La2LuAlO6 (P21/c)

La2LuAlO6 was modelled from LaLuO3 (Pnma) by replacing 50% of the Lu by Sc in an ordered pattern, then replacing Sc by Al.

r2SCAN: meta-GGA DFT (our DFT code), gave the structure
HSE06: hybrid DFT (VASP), at the r2SCAN geometry
PBEsol: plane-wave DFT (our DFT code), relaxed for itself

Computing times, on virtual CPUs of a shared AMD EPYC server
Method | k-points | One run
r2SCAN (our DFT code) | 4×3×4 | 71 s on 1 CPU
PBEsol (our DFT code) | 4×3×4 | 40 s on 1 CPU
r2SCAN+D3(BJ)-ATM (our DFT code) | 4×3×4 | 61 s on 1 CPU
TASK (VASP) | 4×3×4 | not given
PBE0 (VASP) | 2×2×2 | not given
HSE06 (VASP) | 2×2×2 | not given
HSE06+BSE (VASP) | 4×3×4 | not given
One run is the wall time to compute the 20-atom cell from scratch, at fixed geometry with those k-points, plus any analysis of its bands, orbitals and charges, which differs between methods. The time of a method with +BSE in its name includes its semilocal bands and screening, but not the run whose gap it borrows.

Band gap (eV): r2SCAN gives 4.77, HSE06 gives 6.12, PBEsol gives 4.25
Formation energy (eV/atom): r2SCAN gives −3.655, PBEsol gives −3.426
Volume per atom (Å³): r2SCAN gives 12.77, PBEsol gives 12.61
Mean static permittivity: r2SCAN gives 25.6, PBEsol gives 26.0
Bulk modulus (GPa): PBEsol gives 170
Harmonic-mean hole mass (m_e): r2SCAN gives 1.47, PBEsol gives 1.39

In r2SCAN the valence edge is mainly O p; the conduction edge is mainly La f and La d.

At 0 K, r2SCAN finds no imaginary vibration at the zone centre.

The crystal is monoclinic (P21/c). Its primitive cell in extended XYZ format, in Å:
20
Lattice="5.6753 0 0 0 7.9995 -0.0364 0 -0.0252 5.6273" pbc="T T T"
O 2.713 2.114 3.293
O 2.962 5.86 2.298
O 0.124 6.126 0.461
O 5.551 1.848 5.13
O 1.283 4.362 3.893
O 4.392 3.612 1.698
O 1.714 3.628 1.278
O 3.961 4.347 4.313
O 4.121 7.6 4.494
O 1.554 0.375 1.097
O 4.552 0.36 1.518
O 1.124 7.615 4.073
La 0.195 1.995 2.751
La 5.48 5.979 2.84
La 2.642 5.983 5.547
La 3.033 1.992 0.044
Al 0 0 0
Al 2.838 3.987 2.795
Lu 2.838 -0.013 2.814
Lu 0 4 -0.018